Trigonal Sr3RhFeO6 from first principles

The starting structure is that of Sr3InRhO6 (R-3c), with In replaced by Fe.

VASP relaxed the atoms and the lattice in PBE+U, with PBE PAW potentials (O, Fe_pv, Sr_sv, Rh_pv), a 520 eV cutoff, Gaussian smearing of 0.05 eV, U = 5.3 eV on Fe d and 4×4×4 k-points along the computed cell's own vectors. r2SCAN was run once at that geometry, with no U, from the same starting spins. The spins are collinear and spin–orbit coupling is left out, so no moment has an orbital part. An atom's moment is the part within a sphere round it, so the atoms' moments needn't add up to the cell's. In a test, such moments on V to Ni lay typically 0.2 to 0.4 μB from measured ordered moments. In a test, a search of spin orders like the one below ended with antiparallel spins for three in four known antiferromagnets, and with parallel ones for seven in eight ferromagnets.

Computing times, on virtual CPUs of a shared Intel Xeon server
Method | k-points | Work | Runs | Total CPU time
PBE+U (VASP) | 4×4×4 | 1 cell of 22 atoms, relaxed | 3 | 57 min
r2SCAN (VASP) | 4×4×4 | 1 cell of 22 atoms, fixed geometry | 1 | 46 min
A total includes any relaxation, mostly from another method's geometry, and further runs for band edges, spin states, other properties or references, whose cells and meshes can differ.

The PBE+U formation energy is against the pure elements, each relaxed by the same method but with no U on Fe. It includes the fitted corrections of Wang et al. (2021) that the Materials Project uses: −0.687 eV for each O and −2.256 eV for each Fe. In a test on known compounds, such values lay typically 0.05 eV per atom from measured enthalpies, and over 0.18 in one case of ten. It doesn't show whether the crystal is stable against other compounds.

Property | Method and value
Net spin moment of the 22-atom cell | PBE+U gives 10.00 μB, r2SCAN gives 10.00 μB
Formation energy | PBE+U gives −2.442 eV/atom
Volume | PBE+U gives 13.67 Å³ per atom

In PBE+U the state given has parallel spins, and a gap at the computed k-points. Its spins started with sizes of 5 μB on Fe and 1 μB on Rh. The crystal was first relaxed from a start with parallel spins, and one other pattern of signs was then tried at that geometry. The first state is the one given. The other had antiparallel spins that cancel, and lay within 1 meV per atom of Fe of it, above or below. So small a difference leaves the true order open. The relaxation kept the symmetry of the atoms and their starting spins. Any distortions of under 0.02 Å were then averaged out.

The crystal is trigonal (R-3c). Its 22-atom cell in extended XYZ format, in Å:
22
Lattice="4.8429 2.796 3.7006 -4.8429 2.796 3.7006 0 -5.5921 3.7006" pbc="T T T"
O -4.209 -1.37 6.055
O -0.918 -4.33 5.047
O 0.634 -1.426 6.897
O -1.552 0.164 6.897
O 0.918 1.262 6.897
O 0.918 4.33 6.055
O 1.552 -0.164 4.205
O 4.209 1.37 5.047
O -0.634 1.426 4.205
O -0.918 -1.262 4.205
O 3.291 -2.96 6.055
O -3.291 2.96 5.047
Fe 0 0 2.775
Fe 0 0 8.326
Sr -1.788 -2.495 6.476
Sr -1.266 2.796 6.476
Sr -3.055 0.301 4.626
Sr 1.266 -2.796 4.626
Sr 1.788 2.495 4.626
Sr 3.055 -0.301 6.476
Rh 0 0 5.551
Rh 0 0 0

Spin moments in μB, in the same order of atoms:
PBE+U: 0.09 0.09 0.09 0.09 0.09 0.09 0.09 0.09 0.09 0.09 0.09 0.09 4.20 4.20 0.00 0.00 0.00 0.00 0.00 0.00 0.08 0.08
r2SCAN: 0.12 0.12 0.12 0.12 0.12 0.12 0.12 0.12 0.12 0.12 0.12 0.12 4.02 4.02 0.00 0.00 0.00 0.00 0.00 0.00 0.08 0.08